Relaxed structures: Sr2CuO3

Biaxial strain was applied to Sr2CuO3 in the (001) plane. Positive strain is tensile. The atoms and the rest of the lattice relaxed, so that the only stress is the imposed one.

Sr2CuO3 (Immm), relaxed in PBEsol (VASP):
{"group": "Immm", "cell": {"a": 3.495, "b": 3.916, "c": 12.514}, "sites": [["Cu", "2d", 0, 0.5, 0], ["O", "2a", 0, 0, 0], ["O", "4j", 0, 0.5, 0.1545], ["Sr", "4j", 0, 0.5, 0.3532]]}

Sr2CuO3 (Immm), +0.5% biaxial strain in the (001) plane, relaxed in PBEsol (VASP):
{"group": "Immm", "cell": {"a": 3.512, "b": 3.936, "c": 12.476}, "sites": [["Cu", "2d", 0, 0.5, 0], ["O", "2a", 0, 0, 0], ["O", "4j", 0, 0.5, 0.1546], ["Sr", "4j", 0, 0.5, 0.3532]]}

Sr2CuO3 (Immm), +1% biaxial strain in the (001) plane, relaxed in PBEsol (VASP):
{"group": "Immm", "cell": {"a": 3.53, "b": 3.955, "c": 12.439}, "sites": [["Cu", "2d", 0, 0.5, 0], ["O", "2a", 0, 0, 0], ["O", "4j", 0, 0.5, 0.1546], ["Sr", "4j", 0, 0.5, 0.3533]]}

Sr2CuO3 (Immm), +1.5% biaxial strain in the (001) plane, relaxed in PBEsol (VASP):
{"group": "Immm", "cell": {"a": 3.547, "b": 3.975, "c": 12.403}, "sites": [["Cu", "2d", 0, 0.5, 0], ["O", "2a", 0, 0, 0], ["O", "4j", 0, 0.5, 0.1547], ["Sr", "4j", 0, 0.5, 0.3534]]}

Sr2CuO3 (Immm), +1.5% biaxial strain in the (001) plane, other dimensions held, relaxed in PBEsol (VASP):
{"group": "Immm", "cell": {"a": 3.547, "b": 3.975, "c": 12.514}, "sites": [["Cu", "2d", 0, 0.5, 0], ["O", "2a", 0, 0, 0], ["O", "4j", 0, 0.5, 0.1542], ["Sr", "4j", 0, 0.5, 0.3535]]}
